Crystal record: CoNi2GeAl2 (P4mm)

This crystal was built from CoNi2GaAl2 (P4mm; itself made from NiAl by substitution) by replacing Ga by Ge.

Method
GPAW relaxed the cell in PBE, with GPAW's PBE PAW data sets, plane waves to 650 eV, Gaussian smearing of 0.1 eV. That geometry also served for r2SCAN (VASP). A copy was also relaxed with the machine-learned potential PET-OMat-S and PBEsol (VASP).

Computing times, on virtual CPUs of a shared server
Method | k-points | One run
PBE (GPAW) | 13×13×4 | 1.9 min on 8 CPUs
PBEsol (VASP) | 13×13×4 | not given
r2SCAN (VASP) | 13×13×4 | not given
PET-OMat-S | n/a | under 1 s on 1 CPU
One run is the wall time to compute the 6-atom cell from scratch, at fixed geometry with those k-points, plus any analysis of its bands, orbitals and charges, which differs between methods.

The density of states is a broadened average over interpolated bands, and can be 20% or more from the value at the Fermi level itself. The spins were started parallel, and another order may lie lower.

Structure
{"space_group": "P4mm (No. 99)", "abc_angstrom": [2.907, 2.907, 8.689], "angles": [90, 90, 90], "sites": [["Al", "1b", 0.5, 0.5, 0.5008], ["Al", "1b", 0.5, 0.5, 0.8312], ["Co", "1a", 0, 0, 0.3293], ["Ni", "1a", 0, 0, 0.0025], ["Ni", "1a", 0, 0, 0.6661], ["Ge", "1b", 0.5, 0.5, 0.1701]]}

Stability
At 0 K, PET-OMat-S finds no imaginary vibration in a supercell of 24 atoms.

Properties
Property | PBE | PET-OMat-S | r2SCAN | PBEsol
Formation energy (eV/atom) | −0.435 | −0.442 | n/a | −0.489
Spin moment per atom (μB) | 0.10 | n/a | 0.16 | 0.09
Volume per atom (Å³) | 12.24 | 12.15 | n/a | 11.77
Bulk modulus (GPa) | n/a | 154 | n/a | n/a
Density of states at E_F (states/eV per atom) | 0.48 | n/a | 0.47 | 0.49

It has no band gap in PBE, and the states at the Fermi level are mainly Ni d and Co d.